Tetragonal Gd2NiGa12 from first principles

The starting structure is that of Ce2NiGa12 (P4/nbm), with Ce replaced by Gd.

VASP relaxed the atoms and the lattice in PBE+U, with PBE PAW potentials (Ni_pv, Ga_d, Gd), a 520 eV cutoff, Gaussian smearing of 0.1 eV, U = 6 eV on Gd f and 5×5×2 k-points along the computed cell's own vectors. The spins are collinear and spin–orbit coupling is left out, so no moment has an orbital part. An atom's moment is the part within a sphere round it, so the atoms' moments needn't add up to the cell's. In a test, a search of spin orders like the one below ended with antiparallel spins for three in four known antiferromagnets, and with parallel ones for seven in eight ferromagnets.

Computing times, on virtual CPUs of a shared Intel Xeon server
Method | k-points | Work | Runs | Total CPU time
PBE+U (VASP) | 5×5×2 | 1 cell of 30 atoms, relaxed | 6 | 46 h
A total includes any relaxation, mostly from another method's geometry, and further runs for band edges, spin states, other properties or references, whose cells and meshes can differ.

The PBE+U formation energy is against the pure elements, each relaxed by the same method, and has no fitted corrections. In a test on known compounds, such values lay typically 0.05 eV per atom from measured enthalpies, and over 0.18 in one case of ten. It doesn't show whether the crystal is stable against other compounds.

The crystal is tetragonal (P4/nbm). Its 30-atom cell in JSON:
{"lattice_angstrom": [[6.0303, 0.0, 0.0], [0.0, 6.0303, 0.0], [0.0, 0.0, 15.467]], "species": ["Ni", "Ni", "Ga", "Ga", "Ga", "Ga", "Ga", "Ga", "Ga", "Ga", "Ga", "Ga", "Ga", "Ga", "Ga", "Ga", "Ga", "Ga", "Ga", "Ga", "Ga", "Ga", "Ga", "Ga", "Ga", "Ga", "Gd", "Gd", "Gd", "Gd"], "fractional": [[0.0, 0.5, 0.0], [0.5, 0.0, 0.0], [0.6694, 0.1694, 0.4285], [0.1694, 0.6694, 0.5715], [0.0, 0.0, 0.3409], [0.7497, 0.7503, 0.0845], [0.7497, 0.2497, 0.9155], [0.7503, 0.2503, 0.0845], [0.2497, 0.2503, 0.9155], [0.5, 0.5, 0.8165], [0.8306, 0.3306, 0.5715], [0.2503, 0.7503, 0.9155], [0.0, 0.0, 0.8165], [0.8306, 0.6694, 0.4285], [0.3306, 0.8306, 0.4285], [0.5, 0.5, 0.3409], [0.5, 0.5, 0.1835], [0.2497, 0.7497, 0.0845], [0.6694, 0.8306, 0.5715], [0.7503, 0.7497, 0.9155], [0.3306, 0.1694, 0.5715], [0.2503, 0.2497, 0.0845], [0.5, 0.5, 0.6591], [0.1694, 0.3306, 0.4285], [0.0, 0.0, 0.1835], [0.0, 0.0, 0.6591], [0.0, 0.5, 0.7565], [0.0, 0.5, 0.2435], [0.5, 0.0, 0.2435], [0.5, 0.0, 0.7565]]}

Spin moments in μB, in the same order of atoms:
PBE+U: 0.00 0.00 −0.01 −0.01 0.00 0.00 0.00 0.00 0.00 0.00 −0.01 0.00 0.00 0.01 −0.01 0.00 0.00 0.00 0.01 0.00 0.01 0.00 0.00 0.01 0.00 0.00 6.93 −6.93 6.93 −6.93

Property | Method and value
Net spin moment of the 30-atom cell | PBE+U gives 0.00 μB
Formation energy | PBE+U gives −0.366 eV/atom
Volume | PBE+U gives 18.75 Å³ per atom

In PBE+U the state given has antiparallel spins that cancel, and no gap or one of under 0.1 eV. Its spins started with sizes of 7 μB on Gd. The crystal was first relaxed from a start with the spin of Gd opposed to those of the 3d metals, and two other patterns of signs were then tried at that geometry. The lower lay 5 meV per atom of Gd below the first state, so it was relaxed in its turn and is the one given. The first had parallel spins, with a net moment of 28.24 μB for this cell. So small a difference leaves the true order open. The relaxation kept the symmetry of the atoms and their starting spins. Any distortions of under 0.02 Å were then averaged out.